Relaxed structures: AlAsO4

Biaxial strain was applied to AlAsO4 in the (0001) plane. Positive strain is tensile. The atoms and the rest of the lattice relaxed, so that the only stress is the imposed one.

AlAsO4 (P3121), relaxed in PBE (GPAW):
{"group": "P3_121", "cell": {"a": 5.137, "c": 11.481}, "sites": [["Al", "3a", 0, 0.4607, "2/3"], ["As", "3b", 0, 0.4593, "1/6"], ["O", "6c", 0.1117, 0.7066, 0.2808], ["O", "6c", 0.1205, 0.716, 0.7858]]}

AlAsO4 (P3121), +1% biaxial strain in the (0001) plane, relaxed in PBE (GPAW):
{"group": "P3_121", "cell": {"a": 5.188, "c": 11.429}, "sites": [["Al", "3a", 0, 0.4623, "2/3"], ["As", "3b", 0, 0.4615, "1/6"], ["O", "6c", 0.1166, 0.7101, 0.2801], ["O", "6c", 0.1263, 0.7201, 0.7847]]}

AlAsO4 (P3121), +2% biaxial strain in the (0001) plane, relaxed in PBE (GPAW):
{"group": "P3_121", "cell": {"a": 5.24, "c": 11.378}, "sites": [["Al", "3a", 0, 0.464, "2/3"], ["As", "3b", 0, 0.4638, "1/6"], ["O", "6c", 0.1215, 0.7138, 0.2793], ["O", "6c", 0.1322, 0.7244, 0.7834]]}

AlAsO4 (P3121), +3% biaxial strain in the (0001) plane, relaxed in PBE (GPAW):
{"group": "P3_121", "cell": {"a": 5.291, "c": 11.325}, "sites": [["Al", "3a", 0, 0.4658, "2/3"], ["As", "3b", 0, 0.4661, "1/6"], ["O", "6c", 0.1265, 0.7176, 0.2784], ["O", "6c", 0.1381, 0.7288, 0.782]]}

AlAsO4 (P3121), +3% biaxial strain in the (0001) plane, other dimensions held, relaxed in PBE (GPAW):
{"group": "P3_121", "cell": {"a": 5.291, "c": 11.481}, "sites": [["Al", "3a", 0, 0.4681, "2/3"], ["As", "3b", 0, 0.4681, "1/6"], ["O", "6c", 0.13, 0.7206, 0.2766], ["O", "6c", 0.1413, 0.7311, 0.7806]]}
